Cubic MgTaReZn from first principles

MgTaReZn was modelled from ScTaReZn (F-43m; itself made from Ti2ReZn by substitution) by replacing Sc by Mg.

Structure relaxed by PBEsol in the program VASP. Relaxed separately: the machine-learned potential MACE-MPA-0.

Computing times, on virtual CPUs of a shared server
Method | k-points | One run
PBEsol (VASP) | 11×11×11 | 32 s on 1 CPU
r2SCAN (VASP) | 11×11×11 | 3 min on 1 CPU
MACE-MPA-0 | n/a | under 1 s on 1 CPU
One run is the wall time to compute the 4-atom cell from scratch, at fixed geometry with those k-points, plus any analysis of its bands, orbitals and charges, which differs between methods.

The density of states is a broadened average over interpolated bands, and can be 20% or more from the value at the Fermi level itself. The Fermi velocity is from interpolated bands, which at times puts it 10 to 20% too low.

data_MgTaReZn
_symmetry_space_group_name_H-M 'F-43m'
_symmetry_Int_Tables_number 216
_cell_length_a 6.307
_cell_length_b 6.307
_cell_length_c 6.307
_cell_angle_alpha 90
_cell_angle_beta 90
_cell_angle_gamma 90
loop_
_atom_site_label
_atom_site_fract_x
_atom_site_fract_y
_atom_site_fract_z
Mg1 0.25 0.25 0.75
Zn1 0 0 0
Ta1 0.25 0.25 0.25
Re1 0 0 0.5

At 0 K, MACE-MPA-0 finds no imaginary vibration in a supercell of 32 atoms. In PBEsol it is unstable against its elements.

Property | PBEsol | MACE-MPA-0
Formation energy (eV/atom) | 0.137 | 0.079
Volume per atom (Å³) | 15.68 | 15.82
Bulk modulus (GPa) | n/a | 162
Density of states at E_F (states/eV per atom) | 0.49 | n/a
Mean Fermi velocity (10⁵ m/s) | 5.6 | n/a

It has no band gap in PBEsol, and the states at the Fermi level are mainly Ta d and Re d.